Relaxed structures: TiWS3Se

In TiWS3Se, every Ti atom was replaced by Sn or Hf. Each began in the structure of TiWS3Se, and the atoms and the lattice relaxed within its symmetry.

SnWS3Se (R3m), relaxed in rVV10:
{"group": "R3m", "cell": {"a": 3.468, "c": 37.316}, "sites": [["S", "3a", 0, 0, 0.291], ["S", "3a", 0, 0, 0.7901], ["S", "3a", 0, 0, 0.8788], ["Se", "3a", 0, 0, 0.3755], ["Sn", "3a", 0, 0, 0.5013], ["W", "3a", 0, 0, 0.9974]]}

SnWS3Se (R3m), relaxed in HSE06+D3(BJ):
{"group": "R3m", "cell": {"a": 3.356, "c": 36.03}, "sites": [["S", "3a", 0, 0, 0.1208], ["S", "3a", 0, 0, 0.2102], ["S", "3a", 0, 0, 0.71], ["Se", "3a", 0, 0, 0.6238], ["Sn", "3a", 0, 0, 0.4987], ["W", "3a", 0, 0, 0.0025]]}

HfWS3Se (R3m), relaxed in rVV10:
{"group": "R3m", "cell": {"a": 3.425, "c": 37.294}, "sites": [["Hf", "3a", 0, 0, 0.4985], ["S", "3a", 0, 0, 0.1222], ["S", "3a", 0, 0, 0.2086], ["S", "3a", 0, 0, 0.7095], ["Se", "3a", 0, 0, 0.6244], ["W", "3a", 0, 0, 0.0029]]}

HfWS3Se (R3m), relaxed in HSE06+D3(BJ):
{"group": "R3m", "cell": {"a": 3.333, "c": 35.937}, "sites": [["Hf", "3a", 0, 0, 0.5016], ["S", "3a", 0, 0, 0.2896], ["S", "3a", 0, 0, 0.7903], ["S", "3a", 0, 0, 0.8791], ["Se", "3a", 0, 0, 0.3763], ["W", "3a", 0, 0, 0.9972]]}

HfWS3Se (R3m), held on the lattice of TiWS3Se, relaxed in r2SCAN+D3(BJ):
{"group": "R3m", "cell": {"a": 3.279, "c": 36.812}, "sites": [["Hf", "3a", 0, 0, 0.5017], ["S", "3a", 0, 0, 0.2896], ["S", "3a", 0, 0, 0.7909], ["S", "3a", 0, 0, 0.8787], ["Se", "3a", 0, 0, 0.376], ["W", "3a", 0, 0, 0.9971]]}

HfWS3Se (R3m), held on the lattice of TiWS3Se, relaxed in rVV10:
{"group": "R3m", "cell": {"a": 3.327, "c": 36.967}, "sites": [["Hf", "3a", 0, 0, 0.4984], ["S", "3a", 0, 0, 0.121], ["S", "3a", 0, 0, 0.2095], ["S", "3a", 0, 0, 0.7108], ["Se", "3a", 0, 0, 0.6234], ["W", "3a", 0, 0, 0.003]]}

HfWS3Se (R3m), held on the lattice of TiWS3Se, relaxed in HSE06+D3(BJ):
{"group": "R3m", "cell": {"a": 3.228, "c": 35.519}, "sites": [["Hf", "3a", 0, 0, 0.5018], ["S", "3a", 0, 0, 0.2881], ["S", "3a", 0, 0, 0.7892], ["S", "3a", 0, 0, 0.8805], ["Se", "3a", 0, 0, 0.3775], ["W", "3a", 0, 0, 0.997]]}
